Relaxed structures: TiMo3S2Se6

In TiMo3S2Se6, one S atom in 4 (next to 1 Mo and 2 Ti) was replaced by P, Cl or Bi. All runs used one cell of 24 atoms, in which the atoms and the lattice relaxed.

TiMo3S2Se6 (Cm), relaxed in r2SCAN+D3(BJ):
{"group": "Cm", "cell": {"a": 26.034, "b": 3.299, "c": 5.748, "beta": 102.2}, "sites": [["Mo", "2a", 0.1277, 0.5, 0.9529], ["Mo", "2a", 0.1277, 0, 0.4605], ["Mo", "2a", 0.3723, 0.5, 0.5322], ["S", "2a", 0.1862, 0, 0.8458], ["S", "2a", 0.3129, 0.5, 0.1505], ["Se", "2a", 0.0616, 0, 0.727], ["Se", "2a", 0.0632, 0.5, 0.2274], ["Se", "2a", 0.1925, 0.5, 0.3513], ["Se", "2a", 0.3088, 0, 0.6466], ["Se", "2a", 0.4357, 0, 0.7696], ["Se", "2a", 0.4398, 0.5, 0.2733], ["Ti", "2a", 0.3717, 0, 0.0628]]}

TiMo3S2Se6 (Cm), relaxed in rVV10:
{"group": "Cm", "cell": {"a": 26.256, "b": 3.35, "c": 5.836, "beta": 102.06}, "sites": [["Mo", "2a", 0.1277, 0, 0.4657], ["Mo", "2a", 0.3722, 0.5, 0.5407], ["Mo", "2a", 0.3722, 0, 0.0488], ["S", "2a", 0.1872, 0, 0.8476], ["S", "2a", 0.3135, 0.5, 0.1564], ["Se", "2a", 0.0597, 0, 0.726], ["Se", "2a", 0.0637, 0.5, 0.2283], ["Se", "2a", 0.1919, 0.5, 0.3513], ["Se", "2a", 0.3068, 0, 0.6507], ["Se", "2a", 0.4373, 0, 0.7736], ["Se", "2a", 0.4391, 0.5, 0.274], ["Ti", "2a", 0.1285, 0.5, 0.9368]]}

TiMo3S2Se6 (Cm), relaxed in r2SCAN+D3(BJ)-ATM:
{"group": "Cm", "cell": {"a": 26.288, "b": 3.304, "c": 5.757, "beta": 102.06}, "sites": [["Mo", "2a", 0.1277, 0.5, 0.9529], ["Mo", "2a", 0.1277, 0, 0.4605], ["Mo", "2a", 0.3722, 0.5, 0.5322], ["S", "2a", 0.1856, 0, 0.845], ["S", "2a", 0.3135, 0.5, 0.1514], ["Se", "2a", 0.0623, 0, 0.7278], ["Se", "2a", 0.0639, 0.5, 0.2283], ["Se", "2a", 0.1919, 0.5, 0.3505], ["Se", "2a", 0.3093, 0, 0.6473], ["Se", "2a", 0.4351, 0, 0.7686], ["Se", "2a", 0.4391, 0.5, 0.2727], ["Ti", "2a", 0.3718, 0, 0.0628]]}

P substituting for S (next to 1 Mo and 2 Ti) in TiMo3S2Se6 (Cm), 1 in 4, relaxed in r2SCAN+D3(BJ):
24
Lattice="-0.0022 -6.6133 0.0028 1.2219 -3.3039 -5.6124 11.8505 -1.6517 5.3846" pbc="T T T"
Ti 4.157 -8.251 -3.923
Ti 4.159 -4.975 -3.915
Se 2.306 -6.61 -3.419
Se 2.325 -3.308 -3.416
P 5.449 -9.91 -2.679
S 5.45 -6.609 -2.739
Mo 3.593 -6.591 -1.212
Mo 3.665 -3.325 -1.223
Se 1.782 -4.96 -0.616
Se 1.809 -1.653 -0.623
Se 8.083 -3.304 -0.353
Se 8.085 -6.61 -0.341
Se 4.964 -8.24 0.125
Se 4.979 -4.982 0.141
Se 11.295 -9.918 0.362
Se 11.296 -6.611 0.359
Mo 9.482 -8.264 0.97
Mo 9.484 -4.957 0.969
S 7.628 -4.962 2.505
S 7.629 -1.647 2.503
Se 10.724 -8.267 3.178
Se 10.724 -4.957 3.178
Mo 8.889 -6.612 3.736
Mo 8.884 -3.305 3.733

P substituting for S (next to 1 Mo and 2 Ti) in TiMo3S2Se6 (Cm), 1 in 4, relaxed in rVV10:
24
Lattice="0.0005 -6.7163 0.0004 1.2571 -3.3579 -5.6961 11.952 -1.6803 5.4137" pbc="T T T"
Ti 4.221 -8.38 -3.982
Ti 4.221 -5.051 -3.981
Se 2.329 -6.715 -3.481
Se 2.346 -3.358 -3.477
S 5.513 -6.715 -2.782
P 5.517 -10.072 -2.727
Mo 3.631 -6.714 -1.23
Mo 3.704 -3.359 -1.245
Se 1.797 -5.036 -0.63
Se 1.8 -1.68 -0.631
Se 8.159 -6.718 -0.403
Se 8.156 -3.36 -0.414
Se 5.037 -8.371 0.137
Se 5.038 -5.059 0.138
Se 11.431 -10.076 0.321
Se 11.43 -6.718 0.319
Mo 9.581 -8.397 0.934
Mo 9.581 -5.039 0.935
S 7.698 -5.043 2.489
S 7.698 -1.678 2.488
Se 10.846 -8.399 3.181
Se 10.845 -5.038 3.181
Mo 8.971 -6.718 3.739
Mo 8.966 -3.36 3.737

P substituting for S (next to 1 Mo and 2 Ti) in TiMo3S2Se6 (Cm), 1 in 4, relaxed in r2SCAN+D3(BJ)-ATM:
24
Lattice="-0.0086 -6.6266 0.0098 1.2213 -3.3034 -5.6181 11.9813 -1.6493 5.4186" pbc="T T T"
Ti 4.191 -8.267 -3.934
Ti 4.196 -4.983 -3.915
Se 2.34 -6.615 -3.41
Se 2.364 -3.32 -3.413
P 5.457 -9.906 -2.677
S 5.476 -6.609 -2.73
Mo 3.626 -6.547 -1.201
Mo 3.7 -3.382 -1.21
Se 1.78 -4.969 -0.604
Se 1.876 -1.656 -0.631
Se 8.176 -6.612 -0.313
Se 8.178 -3.301 -0.326
Se 4.984 -8.25 0.114
Se 5.035 -4.989 0.172
Se 11.383 -9.929 0.395
Se 11.388 -6.616 0.386
Mo 9.571 -8.271 1.001
Mo 9.578 -4.959 0.997
S 7.722 -4.964 2.536
S 7.725 -1.643 2.531
Se 10.812 -8.278 3.213
Se 10.816 -4.962 3.209
Mo 8.979 -6.619 3.77
Mo 8.978 -3.305 3.763

Cl substituting for S (next to 1 Mo and 2 Ti) in TiMo3S2Se6 (Cm), 1 in 4, relaxed in r2SCAN+D3(BJ):
24
Lattice="0 -6.5897 0 1.2064 -3.2948 -5.6237 11.8993 -1.6474 5.438" pbc="T T T"
Ti 4.154 -8.199 -3.932
Ti 4.154 -4.98 -3.932
Se 2.307 -6.589 -3.448
Se 2.367 -3.295 -3.43
S 5.438 -6.589 -2.757
Cl 5.52 -9.884 -2.735
Mo 3.573 -6.59 -1.238
Mo 3.574 -3.295 -1.21
Se 1.783 -4.933 -0.598
Se 1.783 -1.656 -0.598
Se 8.117 -6.59 -0.288
Se 8.12 -3.294 -0.283
Se 4.954 -8.229 0.087
Se 4.954 -4.95 0.087
Se 11.335 -9.886 0.408
Se 11.336 -6.589 0.407
Mo 9.525 -8.236 1.025
Mo 9.523 -4.944 1.025
S 7.668 -4.942 2.566
S 7.669 -1.648 2.566
Se 10.771 -8.237 3.231
Se 10.772 -4.943 3.229
Mo 8.935 -6.59 3.796
Mo 8.935 -3.295 3.796

Cl substituting for S (next to 1 Mo and 2 Ti) in TiMo3S2Se6 (Cm), 1 in 4, relaxed in rVV10:
24
Lattice="0 -6.6937 0 1.2321 -3.3469 -5.7084 11.9922 -1.6735 5.4855" pbc="T T T"
Ti 4.209 -8.32 -4.005
Ti 4.209 -5.068 -4.005
Se 2.322 -6.694 -3.51
Se 2.395 -3.347 -3.488
Cl 5.581 -10.041 -2.782
S 5.501 -6.694 -2.802
Mo 3.609 -6.694 -1.26
Mo 3.608 -3.347 -1.22
Se 1.782 -5.013 -0.613
Se 1.782 -1.681 -0.613
Se 8.171 -6.694 -0.327
Se 8.174 -3.346 -0.321
Se 5.019 -8.358 0.09
Se 5.019 -5.03 0.09
Se 11.45 -10.042 0.387
Se 11.451 -6.692 0.386
Mo 9.605 -8.366 1.012
Mo 9.603 -5.022 1.011
S 7.721 -5.02 2.573
S 7.722 -1.674 2.573
Se 10.876 -8.367 3.254
Se 10.877 -5.021 3.252
Mo 9.001 -6.693 3.821
Mo 9.002 -3.347 3.821

Cl substituting for S (next to 1 Mo and 2 Ti) in TiMo3S2Se6 (Cm), 1 in 4, relaxed in r2SCAN+D3(BJ)-ATM:
24
Lattice="-0.0001 -6.6 -0.0001 1.2091 -3.3001 -5.6322 12.025 -1.6498 5.4672" pbc="T T T"
Ti 4.187 -8.212 -3.935
Ti 4.187 -4.988 -3.935
Se 2.34 -6.6 -3.45
Se 2.401 -3.3 -3.431
S 5.469 -6.6 -2.757
Cl 5.553 -9.9 -2.735
Mo 3.605 -6.6 -1.236
Mo 3.606 -3.3 -1.207
Se 1.814 -4.941 -0.596
Se 1.814 -1.66 -0.596
Se 8.213 -6.6 -0.27
Se 8.216 -3.299 -0.266
Se 4.987 -8.243 0.09
Se 4.987 -4.958 0.09
Se 11.432 -9.901 0.426
Se 11.432 -6.599 0.425
Mo 9.621 -8.249 1.044
Mo 9.619 -4.951 1.044
S 7.764 -4.95 2.588
S 7.765 -1.65 2.588
Se 10.867 -8.25 3.253
Se 10.867 -4.95 3.251
Mo 9.03 -6.6 3.819
Mo 9.03 -3.3 3.819

Bi substituting for S (next to 1 Mo and 2 Ti) in TiMo3S2Se6 (Cm), 1 in 4, relaxed in r2SCAN+D3(BJ):
24
Lattice="0 -6.5849 0 1.1481 -3.2925 -5.5716 12.3104 -1.6462 5.5972" pbc="T T T"
Ti 4.019 -8.194 -3.94
Ti 4.021 -4.974 -3.939
Se 2.215 -6.584 -3.429
Se 2.273 -3.292 -3.423
S 5.39 -6.586 -2.763
Bi 6.157 -9.877 -2.543
Mo 3.561 -3.293 -1.277
Mo 3.567 -6.584 -1.237
Se 1.763 -4.922 -0.62
Se 1.764 -1.662 -0.62
Se 8.419 -6.586 -0.054
Se 8.428 -3.292 -0.038
Se 4.99 -8.193 0.066
Se 4.991 -4.976 0.067
Se 11.669 -9.878 0.619
Se 11.674 -6.584 0.62
Mo 9.861 -8.227 1.234
Mo 9.86 -4.944 1.234
S 8.016 -4.933 2.772
S 8.016 -1.652 2.772
Se 11.13 -8.229 3.419
Se 11.132 -4.941 3.416
Mo 9.291 -6.585 3.983
Mo 9.297 -3.293 3.988

Bi substituting for S (next to 1 Mo and 2 Ti) in TiMo3S2Se6 (Cm), 1 in 4, relaxed in rVV10:
24
Lattice="0.0007 -6.6894 0.0003 1.1589 -3.3445 -5.6594 12.4454 -1.6739 5.6904" pbc="T T T"
Ti 4.066 -8.324 -4.004
Ti 4.063 -5.052 -4.005
Se 2.227 -6.689 -3.488
Se 2.285 -3.343 -3.484
S 5.447 -6.687 -2.814
Bi 6.25 -10.039 -2.605
Mo 3.608 -6.688 -1.257
Mo 3.596 -3.345 -1.3
Se 1.767 -5.001 -0.631
Se 1.766 -1.688 -0.632
Se 8.492 -6.692 -0.044
Se 8.501 -3.346 -0.028
Se 5.061 -8.326 0.063
Se 5.062 -5.052 0.064
Se 11.807 -10.037 0.638
Se 11.813 -6.69 0.639
Mo 9.966 -8.358 1.264
Mo 9.964 -5.025 1.264
S 8.097 -5.013 2.829
S 8.098 -1.68 2.829
Se 11.267 -8.361 3.483
Se 11.27 -5.021 3.48
Mo 9.391 -6.691 4.055
Mo 9.397 -3.347 4.06

Bi substituting for S (next to 1 Mo and 2 Ti) in TiMo3S2Se6 (Cm), 1 in 4, relaxed in r2SCAN+D3(BJ)-ATM:
24
Lattice="0.0008 -6.5987 0.0003 1.148 -3.2992 -5.581 12.4497 -1.6515 5.6367" pbc="T T T"
Ti 4.055 -8.212 -3.939
Ti 4.051 -4.985 -3.94
Se 2.247 -6.599 -3.43
Se 2.306 -3.299 -3.425
S 5.417 -6.596 -2.766
Bi 6.194 -9.904 -2.527
Mo 3.594 -3.299 -1.279
Mo 3.598 -6.599 -1.235
Se 1.798 -4.932 -0.615
Se 1.796 -1.667 -0.617
Se 8.528 -6.601 -0.026
Se 8.535 -3.301 -0.013
Se 5.023 -8.209 0.067
Se 5.024 -4.988 0.068
Se 11.776 -9.9 0.644
Se 11.781 -6.599 0.645
Mo 9.969 -8.246 1.262
Mo 9.966 -4.955 1.261
S 8.123 -4.946 2.803
S 8.123 -1.657 2.803
Se 11.238 -8.247 3.449
Se 11.239 -4.953 3.446
Mo 9.398 -6.6 4.015
Mo 9.404 -3.302 4.019
